Ba7SrO8 (P-6m2)

Ba7SrO8 was built from BaO (P63/mmc) by replacing 12.5% of the Ba by Sr in an ordered pattern.

r2SCAN: meta-GGA DFT (VASP), gave the structure
HSE06: hybrid DFT (VASP), at the r2SCAN geometry

Computing times, on virtual CPUs of a shared Intel Xeon server
Method | k-points | One run
r2SCAN (VASP) | 4×4×4 | 4.5 min on 4 CPUs
LAK (VASP) | 4×4×4 | 16 min on 2 CPUs
HSE06 (VASP) | 2×2×2 | 7 min on 4 CPUs
DD-PBE0 (VASP) | 2×2×2 | 5.3 min on 4 CPUs
One run is the wall time to compute the 16-atom cell from scratch, at fixed geometry with those k-points, plus any analysis of its bands, orbitals and charges, which differs between methods. One run of DD-PBE0 (VASP) leaves out the run for its permittivity.

For the thermal conductivity, force constants were fitted to randomly displaced supercells, with k-meshes of their own, for the phonons' Boltzmann equation with three-phonon, four-phonon and isotope scattering. The crystal is perfect, ordered and at its 0 K volume, and conduction and scattering by electrons are left out. With r2SCAN or PBEsol, half of about 90 measured crystals came within a fifth and nine in ten within a factor of 2, not counting the softest and most anharmonic, for which no value is given. Heat that tunnels between modes is added, by Wigner's formula. Where no program gave Born charges under r2SCAN, PBEsol's were used, which in eleven tests changed a value by up to 4%. Where vibrations are sensitive to thermal motion, as here, PBEsol has typically come out a sixth too low. A random alloy can conduct several times less than an ordered one, and tens of times less if its masses differ widely. A learned potential lacks long-range dipole forces, and is typically 10 to 25% from DFT.

data_Ba7SrO8
_symmetry_space_group_name_H-M 'P-6m2'
_symmetry_Int_Tables_number 187
_cell_length_a 7.518
_cell_length_b 7.518
_cell_length_c 6.566
_cell_angle_alpha 90
_cell_angle_beta 90
_cell_angle_gamma 120
loop_
_atom_site_label
_atom_site_fract_x
_atom_site_fract_y
_atom_site_fract_z
O1 0.3406 0.1703 0.2539
O2 0.3333 0.6667 0.2502
Sr1 0.6667 0.3333 0.5
Ba1 0.1676 0.3351 0.5
Ba2 0.5012 0.0024 0
Ba3 0 0 0

Band gap (eV): r2SCAN gives 2.91, HSE06 gives 3.85
Formation energy (eV/atom): r2SCAN gives −2.799
Volume per atom (Å³): r2SCAN gives 20.09
Mean lattice thermal conductivity at 300 K (W/(m K)): r2SCAN gives 2.77

In r2SCAN the gap is direct in this ordered cell; the valence edge is mainly O p; the conduction edge is mainly Ba d.

At 0 K, r2SCAN finds no imaginary vibration at the zone centre. Its r2SCAN energy of mixing from BaO and SrO in the P63/mmc structure is +11 meV/atom.